Relaxed structures: C8H8OS2

Biaxial strain was applied to C8H8OS2 in the (001) plane. Positive strain is tensile. The atoms and the rest of the lattice relaxed, so that the only stress is the imposed one.

C8H8OS2 (P-1), +0.5% biaxial strain in the (001) plane, relaxed in r2SCAN+D3(BJ):
{"group": "P-1", "cell": {"a": 6.779, "b": 7.87, "c": 8.073, "alpha": 94.71, "beta": 92.78, "gamma": 113.8}, "sites": [["C", "2i", 0.1926, 0.3458, 0.9266], ["C", "2i", 0.2351, 0.4614, 0.6623], ["C", "2i", 0.2522, 0.4969, 0.8394], ["C", "2i", 0.2611, 0.5434, 0.3867], ["C", "2i", 0.2952, 0.6023, 0.558], ["C", "2i", 0.3313, 0.6963, 0.9157], ["C", "2i", 0.3918, 0.8037, 0.6303], ["C", "2i", 0.4915, 0.8283, 0.8087], ["H", "2i", 0.1926, 0.7332, 0.9253], ["H", "2i", 0.1972, 0.3528, 0.0619], ["H", "2i", 0.2677, 0.8594, 0.6278], ["H", "2i", 0.3064, 0.6495, 0.2984], ["H", "2i", 0.3641, 0.2003, 0.1936], ["H", "2i", 0.4049, 0.7102, 0.0421], ["H", "2i", 0.4579, 0.0273, 0.137], ["H", "2i", 0.4844, 0.1161, 0.4478], ["O", "2i", 0.1797, 0.3729, 0.3313], ["S", "2i", 0.1008, 0.1289, 0.8176], ["S", "2i", 0.1335, 0.2287, 0.5788]]}

C8H8OS2 (P-1), +0.5% biaxial strain in the (001) plane, relaxed in rVV10:
{"group": "P-1", "cell": {"a": 6.794, "b": 7.894, "c": 8.075, "alpha": 94.63, "beta": 90.63, "gamma": 114.81}, "sites": [["C", "2i", 0.1944, 0.3363, 0.931], ["C", "2i", 0.2333, 0.4561, 0.6649], ["C", "2i", 0.2503, 0.4893, 0.8426], ["C", "2i", 0.2616, 0.5432, 0.3879], ["C", "2i", 0.2923, 0.5996, 0.5594], ["C", "2i", 0.3257, 0.6893, 0.9192], ["C", "2i", 0.3849, 0.8021, 0.6309], ["C", "2i", 0.4843, 0.8287, 0.8079], ["H", "2i", 0.1831, 0.7207, 0.9354], ["H", "2i", 0.2, 0.3427, 0.067], ["H", "2i", 0.2566, 0.8531, 0.6315], ["H", "2i", 0.3073, 0.6513, 0.2986], ["H", "2i", 0.3657, 0.192, 0.198], ["H", "2i", 0.4013, 0.7041, 0.0438], ["H", "2i", 0.4714, 0.027, 0.1381], ["H", "2i", 0.4901, 0.113, 0.4504], ["O", "2i", 0.1824, 0.3707, 0.3322], ["S", "2i", 0.1052, 0.1175, 0.8237], ["S", "2i", 0.1348, 0.222, 0.5806]]}

C8H8OS2 (P-1), +0.5% biaxial strain in the (001) plane, relaxed in r2SCAN+D3(BJ)-ATM:
{"group": "P-1", "cell": {"a": 6.831, "b": 7.913, "c": 8.087, "alpha": 94.79, "beta": 93.01, "gamma": 113.82}, "sites": [["C", "2i", 0.1938, 0.3472, 0.9254], ["C", "2i", 0.2357, 0.4617, 0.6616], ["C", "2i", 0.253, 0.4974, 0.8386], ["C", "2i", 0.2607, 0.5427, 0.3865], ["C", "2i", 0.2948, 0.6017, 0.5576], ["C", "2i", 0.3316, 0.696, 0.915], ["C", "2i", 0.3901, 0.8023, 0.6302], ["C", "2i", 0.49, 0.8274, 0.8084], ["H", "2i", 0.1936, 0.7325, 0.9244], ["H", "2i", 0.1984, 0.3543, 0.0605], ["H", "2i", 0.2661, 0.8569, 0.6278], ["H", "2i", 0.3048, 0.648, 0.2983], ["H", "2i", 0.3664, 0.2007, 0.1936], ["H", "2i", 0.4052, 0.7103, 0.0414], ["H", "2i", 0.4599, 0.0289, 0.1372], ["H", "2i", 0.4878, 0.1175, 0.4478], ["O", "2i", 0.1805, 0.3729, 0.3311], ["S", "2i", 0.1024, 0.1312, 0.8162], ["S", "2i", 0.1352, 0.23, 0.5779]]}

C8H8OS2 (P-1), +0.5% biaxial strain in the (001) plane, relaxed in HSE06+D3(BJ):
{"group": "P-1", "cell": {"a": 6.888, "b": 7.922, "c": 8.047, "alpha": 94.45, "beta": 92.32, "gamma": 114.6}, "sites": [["C", "2i", 0.1937, 0.3451, 0.9269], ["C", "2i", 0.2347, 0.4597, 0.6616], ["C", "2i", 0.2519, 0.4954, 0.8395], ["C", "2i", 0.2621, 0.5421, 0.3846], ["C", "2i", 0.2936, 0.5995, 0.5567], ["C", "2i", 0.3296, 0.694, 0.9143], ["C", "2i", 0.3874, 0.8003, 0.6275], ["C", "2i", 0.4859, 0.8271, 0.8052], ["H", "2i", 0.1918, 0.728, 0.9257], ["H", "2i", 0.1979, 0.351, 0.0625], ["H", "2i", 0.2638, 0.8531, 0.6248], ["H", "2i", 0.3088, 0.6503, 0.2975], ["H", "2i", 0.3699, 0.1977, 0.1973], ["H", "2i", 0.4038, 0.7093, 0.0401], ["H", "2i", 0.4658, 0.0291, 0.1415], ["H", "2i", 0.4903, 0.1182, 0.4519], ["O", "2i", 0.1837, 0.3743, 0.3284], ["S", "2i", 0.1032, 0.1292, 0.8184], ["S", "2i", 0.1352, 0.2273, 0.5822]]}

C8H8OS2 (P-1), +1% biaxial strain in the (001) plane, relaxed in r2SCAN+D3(BJ):
{"group": "P-1", "cell": {"a": 6.813, "b": 7.909, "c": 8.059, "alpha": 94.89, "beta": 92.78, "gamma": 113.79}, "sites": [["C", "2i", 0.1933, 0.3472, 0.9261], ["C", "2i", 0.2353, 0.4618, 0.6616], ["C", "2i", 0.253, 0.4975, 0.8391], ["C", "2i", 0.26, 0.5429, 0.3857], ["C", "2i", 0.2947, 0.6019, 0.5573], ["C", "2i", 0.3326, 0.6963, 0.9159], ["C", "2i", 0.391, 0.8025, 0.6301], ["C", "2i", 0.4914, 0.8273, 0.8085], ["H", "2i", 0.1948, 0.7332, 0.9262], ["H", "2i", 0.1979, 0.3543, 0.0617], ["H", "2i", 0.2672, 0.8577, 0.6284], ["H", "2i", 0.3043, 0.648, 0.2971], ["H", "2i", 0.3651, 0.2015, 0.1945], ["H", "2i", 0.4067, 0.7103, 0.0423], ["H", "2i", 0.4577, 0.0289, 0.1368], ["H", "2i", 0.4866, 0.1177, 0.4486], ["O", "2i", 0.1788, 0.373, 0.3301], ["S", "2i", 0.1011, 0.1312, 0.8166], ["S", "2i", 0.1337, 0.23, 0.5775]]}

C8H8OS2 (P-1), +1% biaxial strain in the (001) plane, relaxed in rVV10:
{"group": "P-1", "cell": {"a": 6.827, "b": 7.933, "c": 8.061, "alpha": 94.77, "beta": 90.45, "gamma": 114.81}, "sites": [["C", "2i", 0.1947, 0.3366, 0.9308], ["C", "2i", 0.2334, 0.4559, 0.6646], ["C", "2i", 0.2506, 0.4889, 0.8426], ["C", "2i", 0.2608, 0.5427, 0.3873], ["C", "2i", 0.2914, 0.5988, 0.5591], ["C", "2i", 0.3262, 0.6881, 0.9197], ["C", "2i", 0.3828, 0.8003, 0.631], ["C", "2i", 0.483, 0.8269, 0.8077], ["H", "2i", 0.1843, 0.7193, 0.9373], ["H", "2i", 0.2002, 0.3428, 0.0671], ["H", "2i", 0.2545, 0.8503, 0.6331], ["H", "2i", 0.3061, 0.6502, 0.2979], ["H", "2i", 0.3676, 0.1936, 0.1995], ["H", "2i", 0.4024, 0.7028, 0.0439], ["H", "2i", 0.4727, 0.0295, 0.1378], ["H", "2i", 0.4939, 0.1147, 0.4511], ["O", "2i", 0.1821, 0.3709, 0.3313], ["S", "2i", 0.1054, 0.1188, 0.823], ["S", "2i", 0.1355, 0.223, 0.5797]]}

C8H8OS2 (P-1), +1% biaxial strain in the (001) plane, relaxed in r2SCAN+D3(BJ)-ATM:
{"group": "P-1", "cell": {"a": 6.865, "b": 7.952, "c": 8.074, "alpha": 94.96, "beta": 92.93, "gamma": 113.82}, "sites": [["C", "2i", 0.1946, 0.3484, 0.9251], ["C", "2i", 0.2358, 0.4621, 0.661], ["C", "2i", 0.2536, 0.4978, 0.8383], ["C", "2i", 0.2599, 0.5422, 0.3856], ["C", "2i", 0.2943, 0.6012, 0.557], ["C", "2i", 0.3325, 0.6957, 0.9152], ["C", "2i", 0.389, 0.801, 0.6299], ["C", "2i", 0.4896, 0.8263, 0.8081], ["H", "2i", 0.1954, 0.7321, 0.9255], ["H", "2i", 0.1993, 0.3555, 0.0604], ["H", "2i", 0.2653, 0.855, 0.6285], ["H", "2i", 0.3035, 0.6467, 0.2973], ["H", "2i", 0.3676, 0.2018, 0.1947], ["H", "2i", 0.4066, 0.71, 0.0414], ["H", "2i", 0.4604, 0.0306, 0.1371], ["H", "2i", 0.4902, 0.119, 0.4486], ["O", "2i", 0.1801, 0.3731, 0.33], ["S", "2i", 0.1028, 0.1333, 0.8154], ["S", "2i", 0.1353, 0.2313, 0.5768]]}

C8H8OS2 (P-1), +1% biaxial strain in the (001) plane, relaxed in HSE06+D3(BJ):
{"group": "P-1", "cell": {"a": 6.922, "b": 7.961, "c": 8.036, "alpha": 94.56, "beta": 92.28, "gamma": 114.59}, "sites": [["C", "2i", 0.1938, 0.3463, 0.9267], ["C", "2i", 0.2347, 0.46, 0.6611], ["C", "2i", 0.2521, 0.4958, 0.8393], ["C", "2i", 0.2617, 0.5415, 0.3838], ["C", "2i", 0.2932, 0.599, 0.5562], ["C", "2i", 0.3303, 0.6936, 0.9143], ["C", "2i", 0.3866, 0.7989, 0.6271], ["C", "2i", 0.4855, 0.8258, 0.8048], ["H", "2i", 0.1935, 0.7278, 0.9265], ["H", "2i", 0.198, 0.3522, 0.0625], ["H", "2i", 0.2634, 0.8513, 0.6251], ["H", "2i", 0.308, 0.649, 0.2966], ["H", "2i", 0.3712, 0.1991, 0.1983], ["H", "2i", 0.4047, 0.709, 0.0401], ["H", "2i", 0.466, 0.031, 0.1416], ["H", "2i", 0.4924, 0.1199, 0.4527], ["O", "2i", 0.1836, 0.3745, 0.3276], ["S", "2i", 0.1031, 0.1313, 0.8179], ["S", "2i", 0.1351, 0.2286, 0.5814]]}

C8H8OS2 (P-1), +1.5% biaxial strain in the (001) plane, relaxed in r2SCAN+D3(BJ):
{"group": "P-1", "cell": {"a": 6.846, "b": 7.948, "c": 8.048, "alpha": 95.08, "beta": 92.53, "gamma": 113.79}, "sites": [["C", "2i", 0.1947, 0.3485, 0.9262], ["C", "2i", 0.2354, 0.462, 0.6612], ["C", "2i", 0.2538, 0.4979, 0.8391], ["C", "2i", 0.2588, 0.542, 0.3849], ["C", "2i", 0.2939, 0.6012, 0.5567], ["C", "2i", 0.3335, 0.6959, 0.916], ["C", "2i", 0.3895, 0.801, 0.6296], ["C", "2i", 0.4906, 0.8261, 0.8076], ["H", "2i", 0.1964, 0.7328, 0.9277], ["H", "2i", 0.1996, 0.3557, 0.062], ["H", "2i", 0.266, 0.8555, 0.6291], ["H", "2i", 0.3024, 0.6463, 0.2961], ["H", "2i", 0.3665, 0.2024, 0.1964], ["H", "2i", 0.4081, 0.7102, 0.0421], ["H", "2i", 0.4588, 0.0307, 0.1374], ["H", "2i", 0.4895, 0.1195, 0.45], ["O", "2i", 0.1781, 0.3728, 0.3295], ["S", "2i", 0.1022, 0.1333, 0.8164], ["S", "2i", 0.1339, 0.2312, 0.5769]]}

C8H8OS2 (P-1), +1.5% biaxial strain in the (001) plane, relaxed in rVV10:
{"group": "P-1", "cell": {"a": 6.861, "b": 7.973, "c": 8.046, "alpha": 94.98, "beta": 90.11, "gamma": 114.81}, "sites": [["C", "2i", 0.1949, 0.337, 0.9307], ["C", "2i", 0.2333, 0.456, 0.6642], ["C", "2i", 0.2511, 0.4888, 0.8426], ["C", "2i", 0.2597, 0.5423, 0.3867], ["C", "2i", 0.2907, 0.5982, 0.5588], ["C", "2i", 0.3276, 0.6871, 0.9203], ["C", "2i", 0.3815, 0.7988, 0.6311], ["C", "2i", 0.4827, 0.8252, 0.8072], ["H", "2i", 0.1869, 0.7186, 0.9402], ["H", "2i", 0.2003, 0.3431, 0.0672], ["H", "2i", 0.2533, 0.848, 0.6351], ["H", "2i", 0.3038, 0.6491, 0.2972], ["H", "2i", 0.3689, 0.1953, 0.2017], ["H", "2i", 0.4047, 0.7015, 0.0439], ["H", "2i", 0.4729, 0.0319, 0.1377], ["H", "2i", 0.4969, 0.1162, 0.4519], ["O", "2i", 0.1816, 0.3713, 0.3306], ["S", "2i", 0.1051, 0.1203, 0.8222], ["S", "2i", 0.1351, 0.2241, 0.5786]]}

C8H8OS2 (P-1), +1.5% biaxial strain in the (001) plane, relaxed in r2SCAN+D3(BJ)-ATM:
{"group": "P-1", "cell": {"a": 6.898, "b": 7.992, "c": 8.062, "alpha": 95.13, "beta": 92.78, "gamma": 113.81}, "sites": [["C", "2i", 0.1956, 0.3495, 0.9249], ["C", "2i", 0.236, 0.4623, 0.6605], ["C", "2i", 0.2543, 0.4981, 0.8382], ["C", "2i", 0.2589, 0.5415, 0.3847], ["C", "2i", 0.2936, 0.6006, 0.5564], ["C", "2i", 0.3334, 0.6952, 0.9154], ["C", "2i", 0.3875, 0.7995, 0.6295], ["C", "2i", 0.4888, 0.8251, 0.8075], ["H", "2i", 0.197, 0.7315, 0.927], ["H", "2i", 0.2005, 0.3566, 0.0605], ["H", "2i", 0.2639, 0.8528, 0.6292], ["H", "2i", 0.3016, 0.6453, 0.2962], ["H", "2i", 0.369, 0.2027, 0.1963], ["H", "2i", 0.4081, 0.7097, 0.0414], ["H", "2i", 0.4614, 0.0324, 0.1374], ["H", "2i", 0.4932, 0.1207, 0.4497], ["O", "2i", 0.1797, 0.3731, 0.3291], ["S", "2i", 0.1037, 0.1353, 0.8148], ["S", "2i", 0.1357, 0.2324, 0.5759]]}

C8H8OS2 (P-1), +1.5% biaxial strain in the (001) plane, relaxed in HSE06+D3(BJ):
{"group": "P-1", "cell": {"a": 6.956, "b": 8.001, "c": 8.026, "alpha": 94.74, "beta": 92.03, "gamma": 114.59}, "sites": [["C", "2i", 0.1949, 0.3478, 0.9268], ["C", "2i", 0.2349, 0.4604, 0.6608], ["C", "2i", 0.2531, 0.4965, 0.8392], ["C", "2i", 0.2606, 0.5408, 0.383], ["C", "2i", 0.2926, 0.5985, 0.5556], ["C", "2i", 0.3318, 0.6935, 0.9144], ["C", "2i", 0.3853, 0.7976, 0.6265], ["C", "2i", 0.4852, 0.8248, 0.8038], ["H", "2i", 0.196, 0.7278, 0.9282], ["H", "2i", 0.1992, 0.3538, 0.0628], ["H", "2i", 0.2622, 0.8493, 0.6259], ["H", "2i", 0.3058, 0.6474, 0.2955], ["H", "2i", 0.3722, 0.2, 0.2007], ["H", "2i", 0.4071, 0.709, 0.0397], ["H", "2i", 0.4663, 0.0326, 0.1425], ["H", "2i", 0.4953, 0.1215, 0.4543], ["O", "2i", 0.1829, 0.3744, 0.327], ["S", "2i", 0.1037, 0.1337, 0.8178], ["S", "2i", 0.1353, 0.2299, 0.5809]]}

C8H8OS2 (P-1), +1.5% biaxial strain in the (001) plane, other dimensions held, relaxed in r2SCAN+D3(BJ):
{"group": "P-1", "cell": {"a": 6.846, "b": 7.948, "c": 8.082, "alpha": 94.93, "beta": 92.31, "gamma": 113.8}, "sites": [["C", "2i", 0.1945, 0.3472, 0.926], ["C", "2i", 0.2351, 0.4614, 0.662], ["C", "2i", 0.253, 0.4967, 0.839], ["C", "2i", 0.2599, 0.5423, 0.3867], ["C", "2i", 0.2937, 0.6008, 0.5577], ["C", "2i", 0.3317, 0.6944, 0.9153], ["C", "2i", 0.3882, 0.8003, 0.6299], ["C", "2i", 0.4887, 0.8253, 0.807], ["H", "2i", 0.1942, 0.7307, 0.9271], ["H", "2i", 0.1995, 0.3541, 0.0612], ["H", "2i", 0.2641, 0.8543, 0.6296], ["H", "2i", 0.3041, 0.6471, 0.2983], ["H", "2i", 0.3679, 0.2025, 0.1972], ["H", "2i", 0.4058, 0.7084, 0.0407], ["H", "2i", 0.4616, 0.0318, 0.1386], ["H", "2i", 0.4908, 0.1196, 0.4496], ["O", "2i", 0.18, 0.3734, 0.3315], ["S", "2i", 0.1029, 0.1323, 0.817], ["S", "2i", 0.1346, 0.2308, 0.5785]]}

C8H8OS2 (P-1), +1.5% biaxial strain in the (001) plane, other dimensions held, relaxed in rVV10:
{"group": "P-1", "cell": {"a": 6.862, "b": 7.973, "c": 8.088, "alpha": 94.73, "beta": 90.07, "gamma": 114.81}, "sites": [["C", "2i", 0.1949, 0.3362, 0.9309], ["C", "2i", 0.233, 0.455, 0.6652], ["C", "2i", 0.2505, 0.4878, 0.8426], ["C", "2i", 0.2601, 0.5415, 0.3885], ["C", "2i", 0.2902, 0.5972, 0.5596], ["C", "2i", 0.326, 0.6859, 0.9191], ["C", "2i", 0.38, 0.7976, 0.6308], ["C", "2i", 0.4809, 0.8244, 0.806], ["H", "2i", 0.185, 0.7169, 0.9385], ["H", "2i", 0.2006, 0.3423, 0.0667], ["H", "2i", 0.2513, 0.8462, 0.6344], ["H", "2i", 0.3045, 0.6484, 0.2992], ["H", "2i", 0.3702, 0.1955, 0.2025], ["H", "2i", 0.4029, 0.7005, 0.042], ["H", "2i", 0.4756, 0.0329, 0.1397], ["H", "2i", 0.4985, 0.1171, 0.4521], ["O", "2i", 0.1828, 0.3707, 0.3332], ["S", "2i", 0.106, 0.1196, 0.824], ["S", "2i", 0.1358, 0.2233, 0.5811]]}

C8H8OS2 (P-1), +1.5% biaxial strain in the (001) plane, other dimensions held, relaxed in r2SCAN+D3(BJ)-ATM:
{"group": "P-1", "cell": {"a": 6.898, "b": 7.992, "c": 8.099, "alpha": 94.9, "beta": 92.38, "gamma": 113.82}, "sites": [["C", "2i", 0.1958, 0.3483, 0.9249], ["C", "2i", 0.2357, 0.4616, 0.6613], ["C", "2i", 0.2539, 0.497, 0.838], ["C", "2i", 0.2591, 0.5417, 0.3865], ["C", "2i", 0.2931, 0.6002, 0.5572], ["C", "2i", 0.3322, 0.6937, 0.9141], ["C", "2i", 0.3862, 0.7987, 0.629], ["C", "2i", 0.4873, 0.8241, 0.8056], ["H", "2i", 0.1956, 0.7296, 0.9263], ["H", "2i", 0.2009, 0.3552, 0.0598], ["H", "2i", 0.2624, 0.8517, 0.6292], ["H", "2i", 0.302, 0.6459, 0.2981], ["H", "2i", 0.3702, 0.2034, 0.199], ["H", "2i", 0.4066, 0.7079, 0.039], ["H", "2i", 0.4635, 0.0337, 0.1401], ["H", "2i", 0.4945, 0.1212, 0.4506], ["O", "2i", 0.1804, 0.3736, 0.3316], ["S", "2i", 0.1046, 0.1344, 0.8163], ["S", "2i", 0.1361, 0.2322, 0.5782]]}

C8H8OS2 (P-1), +1.5% biaxial strain in the (001) plane, other dimensions held, relaxed in HSE06+D3(BJ):
{"group": "P-1", "cell": {"a": 6.956, "b": 8.001, "c": 8.056, "alpha": 94.61, "beta": 91.76, "gamma": 114.59}, "sites": [["C", "2i", 0.1944, 0.3462, 0.926], ["C", "2i", 0.2347, 0.4598, 0.661], ["C", "2i", 0.2523, 0.4951, 0.8387], ["C", "2i", 0.2607, 0.5417, 0.3843], ["C", "2i", 0.2923, 0.5983, 0.5562], ["C", "2i", 0.3301, 0.6918, 0.9135], ["C", "2i", 0.3844, 0.7971, 0.6267], ["C", "2i", 0.4835, 0.8237, 0.803], ["H", "2i", 0.1939, 0.7256, 0.9276], ["H", "2i", 0.1988, 0.352, 0.0615], ["H", "2i", 0.2612, 0.8487, 0.6262], ["H", "2i", 0.3058, 0.6489, 0.2972], ["H", "2i", 0.3736, 0.2006, 0.2019], ["H", "2i", 0.4048, 0.7069, 0.0382], ["H", "2i", 0.4687, 0.034, 0.1436], ["H", "2i", 0.4958, 0.1216, 0.4541], ["O", "2i", 0.1839, 0.3757, 0.3284], ["S", "2i", 0.1039, 0.1326, 0.8177], ["S", "2i", 0.1358, 0.2297, 0.5817]]}
